Relaxed structures: Mn2Ge2Se3Te

A uniaxial stress strained Mn2Ge2Se3Te along [100]. Positive strain is tensile. Indices refer to the conventional cell of the ordered crystal (Pm). On the tetragonal axes of the simpler crystal in which Se and Te aren't told apart, [100] is of the type <100>. The atoms and the rest of the lattice relaxed, so that the only stress is the imposed one.

Mn2Ge2Se3Te (Pm), -0.8% uniaxial strain along [100], spin-polarized, relaxed in rev-vdW-DF2 (VASP):
{"group": "Pm", "cell": {"a": 3.956, "b": 3.961, "c": 11.279, "beta": 90.46}, "sites": [["Ge", "1a", 0.7307, 0, 0.8855], ["Ge", "1b", 0.2192, 0.5, 0.6303], ["Mn", "1a", 0.7611, 0, 0.3794], ["Mn", "1b", 0.2454, 0.5, 0.1152], ["Se", "1a", 0.7532, 0, 0.1239], ["Se", "1a", 0.7673, 0, 0.6167], ["Se", "1b", 0.2613, 0.5, 0.8824], ["Te", "1b", 0.2618, 0.5, 0.3666]]}

Mn2Ge2Se3Te (Pm), -1.6% uniaxial strain along [100], spin-polarized, relaxed in rev-vdW-DF2 (VASP):
{"group": "Pm", "cell": {"a": 3.924, "b": 3.975, "c": 11.288, "beta": 90.43}, "sites": [["Ge", "1a", 0.7337, 0, 0.8855], ["Ge", "1b", 0.2225, 0.5, 0.6304], ["Mn", "1a", 0.7603, 0, 0.3802], ["Mn", "1b", 0.2461, 0.5, 0.1149], ["Se", "1a", 0.7523, 0, 0.1236], ["Se", "1a", 0.7658, 0, 0.6169], ["Se", "1b", 0.2586, 0.5, 0.8821], ["Te", "1b", 0.2608, 0.5, 0.3664]]}

Mn2Ge2Se3Te (Pm), -2.4% uniaxial strain along [100], spin-polarized, relaxed in rev-vdW-DF2 (VASP):
{"group": "Pm", "cell": {"a": 3.892, "b": 3.99, "c": 11.291, "beta": 90.36}, "sites": [["Ge", "1a", 0.7379, 0, 0.8852], ["Ge", "1b", 0.2268, 0.5, 0.6307], ["Mn", "1a", 0.7585, 0, 0.3805], ["Mn", "1b", 0.247, 0.5, 0.1149], ["Se", "1a", 0.7516, 0, 0.1233], ["Se", "1a", 0.7631, 0, 0.6171], ["Se", "1b", 0.2562, 0.5, 0.8818], ["Te", "1b", 0.2588, 0.5, 0.3665]]}

Mn2Ge2Se3Te (Pm), -2.4% uniaxial strain along [100], other dimensions held, spin-polarized, relaxed in rev-vdW-DF2 (VASP):
{"group": "Pm", "cell": {"a": 3.892, "b": 3.948, "c": 11.272, "beta": 90.52}, "sites": [["Ge", "1a", 0.7384, 0, 0.8844], ["Ge", "1b", 0.2281, 0.5, 0.6309], ["Mn", "1a", 0.7583, 0, 0.3799], ["Mn", "1b", 0.2485, 0.5, 0.1153], ["Se", "1a", 0.7518, 0, 0.1233], ["Se", "1a", 0.7616, 0, 0.6173], ["Se", "1b", 0.2549, 0.5, 0.8818], ["Te", "1b", 0.2585, 0.5, 0.367]]}
